Relaxed structures: Nb2MoTe6

Biaxial strain was applied to Nb2MoTe6 in the (100) plane. Positive strain is tensile. Indices refer to the conventional cell of the ordered crystal (C2/m). The atoms and the rest of the lattice relaxed, so that the only stress is the imposed one.

Nb2MoTe6 (C2/m), relaxed in r2SCAN+D3(BJ) (VASP):
{"group": "C2/m", "cell": {"a": 17.545, "b": 3.635, "c": 8.079, "beta": 111.48}, "sites": [["Mo", "2a", 0, 0, 0], ["Nb", "4i", 0.1427, 0.5, 0.2758], ["Te", "4i", 0.0118, 0.5, 0.7473], ["Te", "4i", 0.1677, 0, 0.0497], ["Te", "4i", 0.1774, 0, 0.5629]]}

Nb2MoTe6 (C2/m), relaxed in rev-vdW-DF2 (VASP):
{"group": "C2/m", "cell": {"a": 17.549, "b": 3.62, "c": 8.06, "beta": 111.44}, "sites": [["Mo", "2a", 0, 0, 0], ["Nb", "4i", 0.1422, 0.5, 0.2739], ["Te", "4i", 0.0123, 0.5, 0.7441], ["Te", "4i", 0.1682, 0, 0.0459], ["Te", "4i", 0.178, 0, 0.5642]]}

Nb2MoTe6 (C2/m), -1% biaxial strain in the (100) plane, relaxed in r2SCAN+D3(BJ) (VASP):
{"group": "C2/m", "cell": {"a": 17.623, "b": 3.598, "c": 7.997, "beta": 111.17}, "sites": [["Mo", "2a", 0, 0, 0], ["Nb", "4i", 0.1426, 0.5, 0.2753], ["Te", "4i", 0.0104, 0.5, 0.7427], ["Te", "4i", 0.1663, 0, 0.0441], ["Te", "4i", 0.1787, 0, 0.5663]]}

Nb2MoTe6 (C2/m), -1% biaxial strain in the (100) plane, relaxed in rev-vdW-DF2 (VASP):
{"group": "C2/m", "cell": {"a": 17.628, "b": 3.584, "c": 7.98, "beta": 111.15}, "sites": [["Mo", "2a", 0, 0, 0], ["Nb", "4i", 0.142, 0.5, 0.2736], ["Te", "4i", 0.0111, 0.5, 0.7396], ["Te", "4i", 0.1668, 0, 0.0407], ["Te", "4i", 0.1792, 0, 0.5678]]}

Nb2MoTe6 (C2/m), -0.5% biaxial strain in the (100) plane, relaxed in r2SCAN+D3(BJ) (VASP):
{"group": "C2/m", "cell": {"a": 17.585, "b": 3.617, "c": 8.038, "beta": 111.32}, "sites": [["Mo", "2a", 0, 0, 0], ["Nb", "4i", 0.1426, 0.5, 0.2756], ["Te", "4i", 0.0111, 0.5, 0.7449], ["Te", "4i", 0.167, 0, 0.0469], ["Te", "4i", 0.1781, 0, 0.5646]]}

Nb2MoTe6 (C2/m), -0.5% biaxial strain in the (100) plane, relaxed in rev-vdW-DF2 (VASP):
{"group": "C2/m", "cell": {"a": 17.586, "b": 3.602, "c": 8.02, "beta": 111.28}, "sites": [["Mo", "2a", 0, 0, 0], ["Nb", "4i", 0.1421, 0.5, 0.2738], ["Te", "4i", 0.0118, 0.5, 0.7419], ["Te", "4i", 0.1675, 0, 0.0435], ["Te", "4i", 0.1786, 0, 0.5661]]}

Nb2MoTe6 (C2/m), +0.5% biaxial strain in the (100) plane, relaxed in r2SCAN+D3(BJ) (VASP):
{"group": "C2/m", "cell": {"a": 17.494, "b": 3.653, "c": 8.119, "beta": 111.56}, "sites": [["Mo", "2a", 0, 0, 0], ["Nb", "4i", 0.1427, 0.5, 0.276], ["Te", "4i", 0.0126, 0.5, 0.7497], ["Te", "4i", 0.1685, 0, 0.0526], ["Te", "4i", 0.1767, 0, 0.5611]]}

Nb2MoTe6 (C2/m), +0.5% biaxial strain in the (100) plane, relaxed in rev-vdW-DF2 (VASP):
{"group": "C2/m", "cell": {"a": 17.493, "b": 3.638, "c": 8.101, "beta": 111.55}, "sites": [["Mo", "2a", 0, 0, 0], ["Nb", "4i", 0.1422, 0.5, 0.2741], ["Te", "4i", 0.0132, 0.5, 0.7466], ["Te", "4i", 0.169, 0, 0.0489], ["Te", "4i", 0.1772, 0, 0.5624]]}

Nb2MoTe6 (C2/m), +1% biaxial strain in the (100) plane, relaxed in r2SCAN+D3(BJ) (VASP):
{"group": "C2/m", "cell": {"a": 17.441, "b": 3.671, "c": 8.159, "beta": 111.69}, "sites": [["Mo", "2a", 0, 0, 0], ["Nb", "4i", 0.1428, 0.5, 0.2763], ["Te", "4i", 0.0134, 0.5, 0.752], ["Te", "4i", 0.1694, 0, 0.0555], ["Te", "4i", 0.176, 0, 0.5595]]}

Nb2MoTe6 (C2/m), +1% biaxial strain in the (100) plane, relaxed in rev-vdW-DF2 (VASP):
{"group": "C2/m", "cell": {"a": 17.444, "b": 3.656, "c": 8.141, "beta": 111.67}, "sites": [["Mo", "2a", 0, 0, 0], ["Nb", "4i", 0.1423, 0.5, 0.2743], ["Te", "4i", 0.014, 0.5, 0.7491], ["Te", "4i", 0.1699, 0, 0.0519], ["Te", "4i", 0.1765, 0, 0.5606]]}

Nb2MoTe6 (C2/m), +1% biaxial strain in the (100) plane, other dimensions held, relaxed in r2SCAN+D3(BJ) (VASP):
{"group": "C2/m", "cell": {"a": 17.566, "b": 3.671, "c": 8.159, "beta": 111.65}, "sites": [["Mo", "2a", 0, 0, 0], ["Nb", "4i", 0.1428, 0.5, 0.2758], ["Te", "4i", 0.0121, 0.5, 0.7509], ["Te", "4i", 0.1681, 0, 0.0534], ["Te", "4i", 0.1769, 0, 0.5596]]}

Nb2MoTe6 (C2/m), +1% biaxial strain in the (100) plane, other dimensions held, relaxed in rev-vdW-DF2 (VASP):
{"group": "C2/m", "cell": {"a": 17.571, "b": 3.656, "c": 8.141, "beta": 111.63}, "sites": [["Mo", "2a", 0, 0, 0], ["Nb", "4i", 0.1423, 0.5, 0.2738], ["Te", "4i", 0.0127, 0.5, 0.748], ["Te", "4i", 0.1686, 0, 0.0497], ["Te", "4i", 0.1775, 0, 0.5608]]}
